Computed properties of WRe3Se5Te3 (P3m1)

WRe3Se5Te3 was modelled from WMo3Se5Te3 (P3m1; itself made from MoSe2 by substitution) by replacing Mo by Re.

How was it computed?
The geometry is from rVV10 (420 eV cutoff) under symmetry constraints. Single-point runs followed with the hybrid HSE06 and r2SCAN.

Computing times, on virtual CPUs of a shared Intel Xeon (Granite Rapids) server
Method | k-points | One run
rVV10 | 11×11×1 | 85 s on 6 CPUs
r2SCAN | 11×11×1 | 5.9 min on 1 CPU
HSE06 | 6×6×1 | 6.2 min on 4 CPUs
One run is the wall time to compute the 12-atom cell from scratch, at fixed geometry with those k-points, plus any analysis of its bands, orbitals and charges, which differs between methods.

A machine-learned potential finds that this structure, once disturbed, distorts and gains at least 53 meV per atom. The density of states is a broadened average over interpolated bands, and can be 20% or more from the value at the Fermi level itself. The spins were started parallel, and another order may lie lower. The geometry comes from the rVV10 functional, which tends to make lattice constants too large, by up to about 3%.

Where are the atoms?
The crystal is trigonal (P3m1). Its primitive cell in extended XYZ format, in Å:
12
Lattice="3.494 0 0 -1.747 3.0259 0 0 0 26.4623" pbc="T T T"
Se 1.747 1.009 8.327
Se 1.747 1.009 24.555
Se 0 0 18.292
Se 1.747 1.009 21.397
Se 0 0 15.143
Re 1.747 1.009 3.196
Re 0 0 22.97
Re 1.747 1.009 16.715
Te 1.747 1.009 11.845
Te 0 0 5.036
Te 0 0 1.336
W 0 0 9.961

What does the calculation predict?
Method | Formation energy (eV/atom) | Spin moment per atom (μB) | Volume per atom (Å³) | Density of states within 0.4 eV of E_F (states/eV per atom)
rVV10 | 0.025 | 0.11 | 23.31 | 0.65
HSE06 | n/a | 0.18 | n/a | n/a
r2SCAN | n/a | 0.23 | n/a | 0.42

It has no band gap in rVV10, and the states at the Fermi level are mainly Re d.

What is known of its stability?
In rVV10 it is unstable against its elements.